Relaxed structures: MgPd3Au3

In MgPd3Au3, one Pd atom in 12 was replaced by Cu, Ag or Cd. All runs used one cell of 28 atoms, in which the atoms and the lattice relaxed.

MgPd3Au3 (P63/m), relaxed in PBEsol:
{"group": "P6_3/m", "cell": {"a": 7.413, "c": 4.672}, "sites": [["Au", "6h", 0.0457, 0.8012, 0.25], ["Mg", "2c", "1/3", "2/3", 0.25], ["Pd", "6h", 0.0928, 0.6193, 0.75]]}

Cu substituting for Pd in MgPd3Au3 (P63/m), 1 in 12, relaxed in r2SCAN:
28
Lattice="7.4548 -0.0106 0 -3.7366 6.4687 0 0 0 9.405" pbc="T T T"
Cu 3.17 0.61 1.176
Au 0.574 1.555 1.176
Pd 5.29 2.393 1.176
Pd 2.672 3.345 1.176
Mg -0.009 4.249 1.176
Au -2.599 5.169 1.176
Au 1.997 6.133 1.176
Au 1.683 0.32 3.485
Au 6.366 1.279 3.525
Pd 1.068 3.066 3.525
Pd -1.62 4.01 3.523
Au 3.153 4.885 3.51
Pd 0.519 5.885 3.487
Mg 3.733 2.175 3.569
Pd 3.175 0.594 5.878
Au 0.573 1.591 5.878
Pd 5.347 2.454 5.878
Pd 2.653 3.416 5.878
Mg -0.006 4.314 5.878
Au -2.639 5.189 5.878
Au 2.05 6.159 5.878
Au 6.366 1.279 8.232
Mg 3.733 2.175 8.188
Pd 1.068 3.066 8.231
Pd -1.62 4.01 8.233
Au 3.153 4.885 8.246
Au 1.683 0.32 8.271
Pd 0.519 5.885 8.269

Cu substituting for Pd in MgPd3Au3 (P63/m), 1 in 12, relaxed in PBEsol:
28
Lattice="7.3975 -0.0075 0 -3.7053 6.4192 0 0 0 9.3201" pbc="T T T"
Cu 3.151 0.605 1.165
Au 0.577 1.538 1.165
Pd 5.258 2.39 1.165
Pd 2.648 3.329 1.165
Mg -0.007 4.229 1.165
Au -2.598 5.136 1.165
Au 2.003 6.104 1.165
Au 1.659 0.306 3.46
Au 6.328 1.269 3.493
Mg 3.702 2.155 3.528
Pd 1.063 3.043 3.493
Pd -1.605 3.976 3.491
Au 3.127 4.858 3.481
Pd 0.517 5.839 3.458
Pd 3.156 0.589 5.825
Au 0.572 1.568 5.825
Pd 5.306 2.44 5.825
Pd 2.631 3.387 5.825
Mg -0.003 4.283 5.825
Au -2.628 5.15 5.825
Au 2.046 6.123 5.825
Mg 3.702 2.155 8.122
Au 1.659 0.306 8.19
Au 6.328 1.269 8.157
Pd 1.063 3.043 8.157
Pd -1.605 3.976 8.159
Au 3.127 4.858 8.169
Pd 0.517 5.839 8.193

Ag substituting for Pd in MgPd3Au3 (P63/m), 1 in 12, relaxed in r2SCAN:
28
Lattice="7.4806 -0.0062 0 -3.7457 6.4926 0 0 0 9.4411" pbc="T T T"
Ag 3.207 0.634 1.18
Au 0.548 1.581 1.18
Pd 5.355 2.456 1.18
Pd 2.659 3.411 1.18
Mg 0.01 4.273 1.18
Au -2.637 5.179 1.18
Au 2.078 6.165 1.18
Au 1.659 0.302 3.547
Au 6.371 1.289 3.539
Pd 1.075 3.059 3.536
Pd -1.621 4.028 3.535
Au 3.164 4.894 3.538
Pd 0.538 5.882 3.537
Mg 3.743 2.191 3.62
Pd 3.189 0.597 5.901
Au 0.571 1.605 5.901
Pd 5.374 2.47 5.901
Pd 2.653 3.434 5.901
Mg 0 4.33 5.901
Au -2.645 5.193 5.901
Au 2.07 6.194 5.901
Mg 3.743 2.191 8.182
Au 1.659 0.302 8.255
Au 6.371 1.289 8.262
Pd 1.075 3.059 8.265
Pd -1.621 4.028 8.266
Au 3.164 4.894 8.264
Pd 0.538 5.882 8.265

Ag substituting for Pd in MgPd3Au3 (P63/m), 1 in 12, relaxed in PBEsol:
28
Lattice="7.4247 -0.0043 0 -3.716 6.4396 0 0 0 9.3528" pbc="T T T"
Ag 3.184 0.623 1.169
Au 0.551 1.563 1.169
Pd 5.318 2.444 1.169
Pd 2.637 3.386 1.169
Mg 0.008 4.251 1.169
Au -2.632 5.144 1.169
Au 2.073 6.13 1.169
Au 1.637 0.291 3.514
Au 6.337 1.277 3.507
Pd 1.069 3.038 3.504
Pd -1.607 3.992 3.502
Au 3.138 4.864 3.506
Pd 0.534 5.835 3.507
Mg 3.715 2.168 3.568
Pd 3.169 0.592 5.845
Au 0.57 1.579 5.845
Pd 5.331 2.453 5.845
Pd 2.634 3.4 5.845
Mg 0 4.294 5.845
Au -2.636 5.154 5.845
Au 2.066 6.151 5.845
Mg 3.715 2.168 8.123
Au 1.637 0.291 8.177
Au 6.337 1.277 8.184
Pd 1.069 3.038 8.187
Pd -1.607 3.992 8.189
Au 3.138 4.864 8.185
Pd 0.534 5.835 8.184

Cd substituting for Pd in MgPd3Au3 (P63/m), 1 in 12, relaxed in r2SCAN:
28
Lattice="7.4957 -0.0189 0 -3.7642 6.5218 0 0 0 9.4387" pbc="T T T"
Cd 3.218 0.643 1.18
Au 0.527 1.557 1.18
Pd 5.349 2.424 1.18
Pd 2.67 3.383 1.18
Mg 0.016 4.222 1.18
Au -2.639 5.173 1.18
Au 2.075 6.143 1.18
Au 6.379 1.289 3.541
Pd 1.073 3.072 3.535
Pd -1.626 4.051 3.53
Au 3.158 4.918 3.534
Pd 0.521 5.917 3.517
Au 1.658 0.308 3.553
Mg 3.755 2.229 3.688
Pd 3.194 0.589 5.899
Au 0.574 1.615 5.899
Pd 5.396 2.477 5.899
Pd 2.641 3.463 5.899
Mg -0.01 4.351 5.899
Au -2.662 5.213 5.899
Au 2.058 6.222 5.899
Mg 3.755 2.229 8.11
Au 1.658 0.308 8.246
Au 6.379 1.289 8.258
Pd 1.073 3.072 8.264
Pd -1.626 4.051 8.268
Au 3.158 4.918 8.265
Pd 0.521 5.917 8.282

Cd substituting for Pd in MgPd3Au3 (P63/m), 1 in 12, relaxed in PBEsol:
28
Lattice="7.4407 -0.0166 0 -3.7347 6.466 0 0 0 9.3521" pbc="T T T"
Cd 3.196 0.634 1.169
Au 0.53 1.54 1.169
Pd 5.313 2.417 1.169
Pd 2.646 3.364 1.169
Mg 0.015 4.201 1.169
Au -2.636 5.139 1.169
Au 2.072 6.11 1.169
Au 1.635 0.296 3.52
Au 6.345 1.276 3.508
Pd 1.067 3.048 3.504
Pd -1.612 4.013 3.499
Au 3.134 4.886 3.503
Pd 0.519 5.865 3.491
Mg 3.727 2.204 3.635
Pd 3.173 0.583 5.845
Au 0.572 1.586 5.845
Pd 5.353 2.458 5.845
Pd 2.622 3.425 5.845
Mg -0.008 4.312 5.845
Au -2.654 5.171 5.845
Au 2.056 6.175 5.845
Mg 3.727 2.204 8.055
Au 1.635 0.296 8.17
Au 6.345 1.276 8.183
Pd 1.067 3.048 8.186
Pd -1.612 4.013 8.192
Au 3.134 4.886 8.187
Pd 0.519 5.865 8.199
